Relaxed structures: Cs3RbAg2Bi2

One point defect at a time was put into Cs3RbAg2Bi2: Ag vacancy; Bi vacancy (site 2 of 2); Ar interstitial. The perfect cell has 32 atoms. Its lattice was held, and the atoms relaxed.

Cs3RbAg2Bi2 (Pm), relaxed in r2SCAN:
{"group": "Pm", "cell": {"a": 6.994, "b": 6.919, "c": 7.512, "beta": 107.47}, "sites": [["Ag", "2c", 0.5186, 0.2444, 0.1778], ["Bi", "1a", 0.7682, 0, 0.4381], ["Bi", "1b", 0.2893, 0.5, 0.9145], ["Cs", "1a", 0.3434, 0, 0.6805], ["Cs", "1a", 0.9928, 0, 0.0061], ["Cs", "1b", 0.0471, 0.5, 0.3386], ["Rb", "1b", 0.705, 0.5, 0.6632]]}

Cs3RbAg2Bi2 (Pm), relaxed in PBEsol:
{"group": "Pm", "cell": {"a": 6.958, "b": 6.767, "c": 7.33, "beta": 107.46}, "sites": [["Ag", "2c", 0.5184, 0.2412, 0.1769], ["Bi", "1a", 0.7759, 0, 0.4413], ["Bi", "1b", 0.2838, 0.5, 0.9135], ["Cs", "1a", 0.3457, 0, 0.6757], ["Cs", "1a", 0.9968, 0, 0.0056], ["Cs", "1b", 0.0438, 0.5, 0.34], ["Rb", "1b", 0.7002, 0.5, 0.6669]]}

Cs3RbAg2Bi2 (Pm), relaxed in r2SCAN+D3(BJ):
{"group": "Pm", "cell": {"a": 6.928, "b": 6.795, "c": 7.449, "beta": 107.12}, "sites": [["Ag", "2c", 0.5183, 0.2444, 0.1777], ["Bi", "1a", 0.7719, 0, 0.4404], ["Bi", "1b", 0.2851, 0.5, 0.9119], ["Cs", "1a", 0.3433, 0, 0.6771], ["Cs", "1a", 0.989, 0, 0.004], ["Cs", "1b", 0.0514, 0.5, 0.3413], ["Rb", "1b", 0.7055, 0.5, 0.6667]]}

A neutral Ag vacancy in Cs3RbAg2Bi2 (Pm), 32-atom cell, relaxed in r2SCAN:
31
Lattice="-4.8762 6.9189 -7.073 4.8762 6.9189 7.073 9.1085 0 -7.3434" pbc="T T T"
Bi 4.723 6.805 -10.299
Ag 5.815 4.94 -8.595
Cs 2.135 6.858 -7.276
Cs -4.765 6.974 -7.051
Bi 6.9 10.485 -6.763
Bi 6.976 3.395 -6.619
Cs 5.989 6.954 -5.128
Rb 10.445 10.345 -5.028
Cs 6.043 0.047 -4.884
Rb 10.502 3.451 -4.856
Cs -0.961 6.889 -4.885
Rb 3.497 3.454 -4.826
Rb 3.472 10.422 -4.814
Bi 9.483 6.977 -3.362
Bi 2.556 6.91 -3.214
Cs 7.305 10.317 -2.632
Cs 7.482 3.444 -2.479
Cs 0.381 3.446 -2.442
Cs 0.44 10.433 -2.42
Ag 10.725 8.629 -1.475
Ag 10.77 5.447 -1.445
Ag 3.739 8.585 -1.354
Ag 3.745 1.72 -1.345
Ag 3.747 5.231 -1.349
Ag 3.736 12.148 -1.349
Cs -0.059 6.945 -0.161
Cs 7.056 6.942 -0.171
Bi 4.795 3.471 0.533
Bi 4.786 10.364 0.502
Cs 3.885 6.929 2.219
Bi 7.408 6.94 3.904

A neutral Ag vacancy in Cs3RbAg2Bi2 (Pm), 32-atom cell, relaxed in PBEsol:
31
Lattice="-4.8711 6.7674 -6.9142 4.8711 6.7674 6.9142 9.0423 0 -7.1395" pbc="T T T"
Bi 4.64 6.658 -10.033
Ag 5.757 4.801 -8.373
Cs 2.077 6.707 -7.082
Cs -4.785 6.819 -6.888
Bi 6.869 10.243 -6.593
Bi 6.969 3.316 -6.416
Cs 5.92 6.8 -4.958
Rb 10.406 10.125 -4.914
Cs 5.982 0.037 -4.719
Rb 3.507 3.375 -4.729
Rb 10.476 3.373 -4.719
Cs -0.993 6.736 -4.734
Rb 3.48 10.196 -4.714
Bi 9.383 6.835 -3.272
Bi 2.486 6.757 -3.155
Cs 7.277 10.096 -2.562
Cs 0.399 3.37 -2.388
Cs 7.452 3.369 -2.407
Cs 0.463 10.203 -2.372
Ag 10.707 5.357 -1.375
Ag 10.663 8.446 -1.408
Ag 3.724 1.656 -1.293
Ag 3.725 5.145 -1.299
Ag 3.718 8.365 -1.304
Ag 3.714 11.914 -1.299
Cs -0.081 6.787 -0.146
Cs 6.992 6.795 -0.144
Bi 4.801 3.397 0.541
Bi 4.789 10.138 0.508
Cs 3.849 6.782 2.214
Bi 7.34 6.791 3.8

A neutral Bi vacancy (site 2 of 2) in Cs3RbAg2Bi2 (Pm), 32-atom cell, spin-polarized, relaxed in r2SCAN:
31
Lattice="-4.8762 6.9189 -7.073 4.8762 6.9189 7.073 9.1085 0 -7.3434" pbc="T T T"
Cs 1.228 6.901 -11.943
Bi 4.888 7.005 -10.506
Ag 5.819 5.24 -8.585
Ag 5.879 8.786 -8.617
Cs 2.601 6.663 -7.17
Bi 6.579 3.459 -6.596
Bi 6.966 10.378 -6.609
Rb 10.264 3.459 -5.205
Cs -0.815 7.163 -5.24
Rb 10.579 10.378 -5.152
Cs 6.104 6.937 -4.87
Rb 3.627 10.378 -4.686
Rb 3.337 3.459 -4.503
Bi 9.764 6.833 -3.433
Bi 2.622 6.968 -3.015
Cs 7.535 10.378 -2.626
Cs -0.062 3.459 -2.528
Cs 7.214 3.459 -2.422
Cs 0.367 10.378 -2.382
Ag 10.755 5.051 -1.544
Ag 10.695 8.598 -1.512
Ag 3.824 8.803 -1.34
Ag 3.824 11.954 -1.34
Ag 3.125 2.123 -1.219
Ag 3.125 4.796 -1.219
Cs -0.07 6.873 -0.129
Cs 7.478 7.175 -0.097
Bi 5.032 10.378 0.586
Cs 4.061 6.674 1.833
Bi 7.498 6.87 4.058
Cs 4.806 6.965 6.944

A neutral Bi vacancy (site 2 of 2) in Cs3RbAg2Bi2 (Pm), 32-atom cell, spin-polarized, relaxed in PBEsol:
31
Lattice="-4.8711 6.7674 -6.9142 4.8711 6.7674 6.9142 9.0423 0 -7.1395" pbc="T T T"
Bi 4.639 6.909 -10.23
Ag 5.777 5.259 -8.356
Ag 5.792 8.57 -8.352
Cs 2.267 6.682 -7.077
Bi 6.69 3.384 -6.554
Bi 6.954 10.151 -6.406
Rb 10.339 3.384 -5.074
Cs -0.94 6.897 -4.888
Rb 10.519 10.151 -4.854
Cs 5.967 6.761 -4.815
Rb 3.426 3.384 -4.592
Rb 3.638 10.151 -4.576
Bi 9.51 6.626 -3.316
Bi 2.558 6.796 -2.962
Cs 7.211 3.384 -2.517
Cs 7.496 10.151 -2.483
Cs 0.233 3.384 -2.416
Cs 0.395 10.151 -2.265
Ag 10.663 4.965 -1.438
Ag 10.648 8.276 -1.442
Ag 3.471 2.045 -1.261
Ag 3.471 4.722 -1.261
Ag 3.754 8.586 -1.264
Ag 3.754 11.716 -1.264
Cs 7.138 6.853 -0.163
Cs -0.05 6.754 -0.071
Bi 4.97 10.151 0.637
Cs 3.931 6.638 2.026
Cs 10.838 6.774 2.099
Bi 7.429 6.738 3.952
Cs 4.821 6.781 6.843

A neutral Bi vacancy (site 2 of 2) in Cs3RbAg2Bi2 (Pm), 32-atom cell, spin-polarized, relaxed in r2SCAN+D3(BJ):
31
Lattice="-4.8513 6.7945 -7.0402 4.8513 6.7945 7.0402 9.0027 0 -7.2684" pbc="T T T"
Cs 1.165 6.773 -11.825
Bi 4.795 6.866 -10.444
Ag 5.75 5.143 -8.506
Ag 5.794 8.611 -8.539
Cs 2.553 6.574 -7.118
Bi 6.539 3.397 -6.507
Bi 6.884 10.192 -6.533
Rb 10.182 3.397 -5.161
Cs -0.818 7.049 -5.189
Rb 10.478 10.192 -5.11
Cs 6.016 6.816 -4.785
Rb 3.555 10.192 -4.678
Rb 3.307 3.397 -4.482
Bi 9.647 6.723 -3.404
Bi 2.547 6.85 -3.008
Cs 7.444 10.192 -2.598
Cs -0.045 3.397 -2.511
Cs 7.125 3.397 -2.403
Cs 0.3 10.192 -2.406
Ag 10.646 4.978 -1.498
Ag 10.601 8.446 -1.465
Ag 3.769 8.648 -1.32
Ag 3.769 11.736 -1.32
Ag 3.148 2.066 -1.193
Ag 3.148 4.729 -1.193
Cs -0.056 6.751 -0.098
Cs 7.404 7.015 -0.078
Bi 5.007 10.192 0.606
Cs 4.033 6.54 1.851
Bi 7.398 6.739 4.033
Cs 4.795 6.838 6.942

A neutral Ar interstitial in Cs3RbAg2Bi2 (Pm), 32-atom cell, relaxed in r2SCAN:
33
Lattice="-4.8762 6.9189 -7.073 4.8762 6.9189 7.073 9.1085 0 -7.3434" pbc="T T T"
Bi 4.462 7.174 -10.285
Ag 5.837 5.506 -8.58
Ag 5.98 8.777 -8.571
Cs 1.958 7.111 -7.177
Cs -4.714 6.985 -7.094
Bi 6.71 3.517 -6.856
Ar 3.306 10.432 -6.871
Bi 7.262 10.436 -6.707
Cs 6.024 7.017 -5.164
Rb 3.251 3.516 -4.872
Rb 10.129 3.517 -4.875
Rb 10.479 10.436 -4.859
Cs -1.115 7.027 -4.645
Rb 4.211 10.435 -3.865
Bi 2.555 7.013 -3.29
Bi 9.337 6.778 -3.212
Cs 6.736 3.517 -2.837
Cs 0.439 10.434 -2.563
Cs 0.384 3.517 -2.343
Cs 7.735 10.435 -2.242
Ag 10.856 5.175 -1.497
Ag 10.713 8.446 -1.507
Ag 3.537 1.653 -1.294
Ag 3.537 5.38 -1.294
Ag 3.616 8.458 -1.148
Ag 3.615 12.411 -1.147
Cs 6.835 6.838 -0.103
Cs 0.164 6.968 -0.018
Bi 4.657 10.434 0.521
Bi 4.265 3.517 0.589
Cs 10.9 6.936 1.909
Cs 3.762 6.925 2.431
Bi 7.432 6.939 3.784

A neutral Ar interstitial in Cs3RbAg2Bi2 (Pm), 32-atom cell, relaxed in PBEsol:
33
Lattice="-4.8711 6.7674 -6.9142 4.8711 6.7674 6.9142 9.0423 0 -7.1395" pbc="T T T"
Bi 4.359 7.022 -10.048
Ag 5.787 5.419 -8.359
Ag 5.929 8.561 -8.359
Cs 1.894 6.948 -6.993
Bi 6.702 3.439 -6.685
Ar 3.307 10.202 -6.685
Bi 7.209 10.207 -6.523
Cs 5.95 6.859 -4.998
Rb 3.27 3.439 -4.78
Rb 10.127 3.44 -4.779
Rb 10.437 10.207 -4.756
Cs -1.149 6.874 -4.494
Rb 4.19 10.207 -3.719
Bi 2.49 6.838 -3.211
Bi 9.23 6.624 -3.134
Cs 6.739 3.44 -2.758
Cs 0.462 10.207 -2.487
Cs 0.378 3.44 -2.337
Cs 7.715 10.206 -2.192
Ag 10.799 5.086 -1.444
Ag 10.658 8.227 -1.445
Ag 3.512 1.648 -1.241
Ag 3.512 5.231 -1.241
Ag 3.574 8.235 -1.078
Ag 3.573 12.178 -1.077
Cs 6.766 6.695 -0.077
Cs 0.13 0.073 -0.017
Cs 0.13 6.807 -0.016
Bi 4.662 10.206 0.524
Bi 4.353 3.44 0.628
Cs 10.821 6.788 1.917
Cs 3.722 6.772 2.421
Bi 7.362 6.808 3.704

A neutral Ar interstitial in Cs3RbAg2Bi2 (Pm), 32-atom cell, relaxed in r2SCAN+D3(BJ):
33
Lattice="-4.8513 6.7945 -7.0402 4.8513 6.7945 7.0402 9.0027 0 -7.2684" pbc="T T T"
Bi 4.352 7.045 -10.21
Ag 5.746 5.411 -8.499
Ag 5.922 8.595 -8.498
Cs 1.926 6.976 -7.104
Cs -4.66 6.882 -7.027
Ar 3.297 10.247 -6.922
Bi 6.679 3.453 -6.791
Bi 7.189 10.247 -6.623
Cs 5.95 6.892 -5.096
Rb 3.228 3.453 -4.925
Rb 10.027 3.453 -4.82
Rb 10.367 10.248 -4.769
Cs -1.121 6.884 -4.568
Rb 4.075 10.248 -3.905
Bi 2.52 6.843 -3.263
Bi 9.203 6.655 -3.169
Cs 6.598 3.453 -2.827
Cs 0.427 10.248 -2.511
Cs 0.369 3.453 -2.381
Cs 7.567 10.247 -2.269
Ag 10.773 5.105 -1.458
Ag 10.597 8.289 -1.459
Ag 3.513 1.665 -1.248
Ag 3.513 5.242 -1.248
Ag 3.591 8.295 -1.14
Ag 3.591 12.201 -1.14
Cs 6.777 6.725 -0.064
Cs 0.192 6.819 0.013
Bi 4.613 10.248 0.547
Bi 4.293 3.454 0.678
Cs 10.801 6.809 1.944
Cs 3.73 6.818 2.472
Bi 7.371 6.859 3.778
